Relaxed structures: InGa3P2As2

In InGa3P2As2 at 4 GPa, every In atom was replaced by Al or Sb. Each began in the structure of InGa3P2As2, and the atoms and the lattice relaxed at 4 GPa within its symmetry.

InGa3P2As2 (P3m1), at 4 GPa, relaxed in r2SCAN (our DFT code):
{"group": "P3m1", "cell": {"a": 3.93, "c": 13.019}, "sites": [["As", "1b", "1/3", "2/3", 0.1945], ["As", "1c", "2/3", "1/3", 0.4432], ["Ga", "1b", "1/3", "2/3", 0.5069], ["Ga", "1c", "2/3", "1/3", 0.2574], ["Ga", "1c", "2/3", "1/3", 0.7426], ["In", "1b", "1/3", "2/3", 0.9955], ["P", "1b", "1/3", "2/3", 0.6865], ["P", "1c", "2/3", "1/3", 0.9214]]}

InGa3P2As2 (P3m1), at 4 GPa, relaxed in WC (GPAW):
{"group": "P3m1", "cell": {"a": 3.937, "c": 13.025}, "sites": [["As", "1b", "1/3", "2/3", 0.1931], ["As", "1c", "2/3", "1/3", 0.4429], ["Ga", "1b", "1/3", "2/3", 0.5067], ["Ga", "1c", "2/3", "1/3", 0.2566], ["Ga", "1c", "2/3", "1/3", 0.7432], ["In", "1b", "1/3", "2/3", 0.9952], ["P", "1b", "1/3", "2/3", 0.6872], ["P", "1c", "2/3", "1/3", 0.9231]]}

AlGa3P2As2 (P3m1), at 4 GPa, relaxed in r2SCAN (our DFT code):
{"group": "P3m1", "cell": {"a": 3.862, "c": 12.749}, "sites": [["Al", "1b", "1/3", "2/3", 0.9928], ["As", "1b", "1/3", "2/3", 0.1832], ["As", "1c", "2/3", "1/3", 0.44], ["Ga", "1b", "1/3", "2/3", 0.5071], ["Ga", "1c", "2/3", "1/3", 0.2507], ["Ga", "1c", "2/3", "1/3", 0.75], ["P", "1b", "1/3", "2/3", 0.6903], ["P", "1c", "2/3", "1/3", 0.934]]}

AlGa3P2As2 (P3m1), at 4 GPa, relaxed in PBEsol (our DFT code):
{"group": "P3m1", "cell": {"a": 3.854, "c": 12.715}, "sites": [["Al", "1b", "1/3", "2/3", 0.9924], ["As", "1b", "1/3", "2/3", 0.1831], ["As", "1c", "2/3", "1/3", 0.4401], ["Ga", "1b", "1/3", "2/3", 0.5074], ["Ga", "1c", "2/3", "1/3", 0.2507], ["Ga", "1c", "2/3", "1/3", 0.7499], ["P", "1b", "1/3", "2/3", 0.6906], ["P", "1c", "2/3", "1/3", 0.9337]]}

AlGa3P2As2 (P3m1), at 4 GPa, relaxed in WC (GPAW):
{"group": "P3m1", "cell": {"a": 3.874, "c": 12.783}, "sites": [["Al", "1b", "1/3", "2/3", 0.9923], ["As", "1b", "1/3", "2/3", 0.1822], ["As", "1c", "2/3", "1/3", 0.4397], ["Ga", "1b", "1/3", "2/3", 0.5071], ["Ga", "1c", "2/3", "1/3", 0.2502], ["Ga", "1c", "2/3", "1/3", 0.7506], ["P", "1b", "1/3", "2/3", 0.6909], ["P", "1c", "2/3", "1/3", 0.9351]]}

AlGa3P2As2 (P3m1), at 4 GPa, relaxed in HSE06 (our DFT code):
{"group": "P3m1", "cell": {"a": 3.871, "c": 12.762}, "sites": [["Al", "1b", "1/3", "2/3", 0.9925], ["As", "1b", "1/3", "2/3", 0.1829], ["As", "1c", "2/3", "1/3", 0.44], ["Ga", "1b", "1/3", "2/3", 0.5072], ["Ga", "1c", "2/3", "1/3", 0.2504], ["Ga", "1c", "2/3", "1/3", 0.7501], ["P", "1b", "1/3", "2/3", 0.6906], ["P", "1c", "2/3", "1/3", 0.9343]]}

SbGa3P2As2 (P3m1), at 4 GPa, relaxed in r2SCAN (our DFT code):
{"group": "P3m1", "cell": {"a": 3.851, "c": 14.168}, "sites": [["As", "1b", "1/3", "2/3", 0.2146], ["As", "1c", "2/3", "1/3", 0.451], ["Ga", "1b", "1/3", "2/3", 0.5105], ["Ga", "1c", "2/3", "1/3", 0.2777], ["Ga", "1c", "2/3", "1/3", 0.7282], ["P", "1b", "1/3", "2/3", 0.6781], ["P", "1c", "2/3", "1/3", 0.8959], ["Sb", "1b", "1/3", "2/3", 0.992]]}

SbGa3P2As2 (P3m1), at 4 GPa, relaxed in PBEsol (our DFT code):
{"group": "P3m1", "cell": {"a": 3.835, "c": 14.064}, "sites": [["As", "1b", "1/3", "2/3", 0.2118], ["As", "1c", "2/3", "1/3", 0.4498], ["Ga", "1b", "1/3", "2/3", 0.5109], ["Ga", "1c", "2/3", "1/3", 0.2765], ["Ga", "1c", "2/3", "1/3", 0.7292], ["P", "1b", "1/3", "2/3", 0.6783], ["P", "1c", "2/3", "1/3", 0.8971], ["Sb", "1b", "1/3", "2/3", 0.9944]]}

SbGa3P2As2 (P3m1), at 4 GPa, relaxed in WC (GPAW):
{"group": "P3m1", "cell": {"a": 3.86, "c": 14.092}, "sites": [["As", "1b", "1/3", "2/3", 0.2102], ["As", "1c", "2/3", "1/3", 0.4489], ["Ga", "1b", "1/3", "2/3", 0.5103], ["Ga", "1c", "2/3", "1/3", 0.2751], ["Ga", "1c", "2/3", "1/3", 0.7303], ["P", "1b", "1/3", "2/3", 0.6786], ["P", "1c", "2/3", "1/3", 0.8993], ["Sb", "1b", "1/3", "2/3", 0.9953]]}

SbGa3P2As2 (P3m1), at 4 GPa, relaxed in HSE06 (our DFT code):
{"group": "P3m1", "cell": {"a": 3.858, "c": 14.193}, "sites": [["As", "1b", "1/3", "2/3", 0.2138], ["As", "1c", "2/3", "1/3", 0.4513], ["Ga", "1b", "1/3", "2/3", 0.5107], ["Ga", "1c", "2/3", "1/3", 0.2779], ["Ga", "1c", "2/3", "1/3", 0.7282], ["P", "1b", "1/3", "2/3", 0.6786], ["P", "1c", "2/3", "1/3", 0.8965], ["Sb", "1b", "1/3", "2/3", 0.9911]]}
